Relaxed structures: Hf2Rh2Au

Films of Hf2Rh2Au with (100) faces were cut to different thicknesses. Each has the bulk's composition, and bare surfaces. Indices refer to the conventional cell of the ordered crystal (P4/mbm). The in-plane lattice was held at the bulk's, and all atoms relaxed.

Hf2Rh2Au (P4/mbm), relaxed in PBEsol:
{"group": "P4/mbm", "cell": {"a": 7.354, "c": 3.197}, "sites": [["Au", "2b", 0, 0, 0.5], ["Hf", "4g", 0.1647, 0.6647, 0], ["Rh", "4h", 0.1355, 0.3645, 0.5]]}

The (100) surface of Hf2Rh2Au (P4/mbm), 3.7 Å film, relaxed in PBEsol:
5
Lattice="7.3538 0 0 0 3.197 0 0 0 15.4226" pbc="T T F"
Rh 0.62 1.598 6.368
Hf 5.973 0 7.139
Au 3.677 1.598 7.711
Hf 1.38 0 8.284
Rh 6.733 1.598 9.054

The (100) surface of Hf2Rh2Au (P4/mbm), 3.7 Å film, relaxed in r2SCAN:
5
Lattice="7.416 0 0 0 3.2031 0 0 0 15.4226" pbc="T T F"
Rh 0.376 1.602 6.189
Hf 6.023 0 7.347
Au 3.708 1.602 7.711
Hf 1.393 0 8.076
Rh 7.04 1.602 9.233

The (100) surface of Hf2Rh2Au (P4/mbm), 7.4 Å film, relaxed in PBEsol:
10
Lattice="7.3538 0 0 0 3.197 0 0 0 19.0995" pbc="T T F"
Rh 0.761 1.598 6.565
Hf 5.988 0 6.856
Au 3.732 1.598 7.605
Hf 1.386 0 8.602
Rh 6.518 1.598 8.856
Rh 2.841 1.598 10.243
Hf 5.063 0 10.497
Au 0.055 1.598 11.495
Hf 2.312 0 12.243
Rh 4.438 1.598 12.534

The (100) surface of Hf2Rh2Au (P4/mbm), 11.0 Å film, relaxed in PBEsol:
15
Lattice="7.3538 0 0 0 3.197 0 0 0 22.7764" pbc="T T F"
Rh 1.026 1.598 6.381
Hf 6.345 0 6.811
Au 4.174 1.598 7.847
Hf 1.82 0 8.389
Rh 6.94 1.598 8.779
Hf 5.025 0 10.216
Rh 2.691 1.598 10.364
Au 0 1.598 11.388
Rh 4.662 1.598 12.412
Hf 2.328 0 12.56
Rh 0.414 1.598 13.997
Hf 5.533 0 14.388
Au 3.179 1.598 14.93
Hf 1.008 0 15.965
Rh 6.327 1.598 16.396
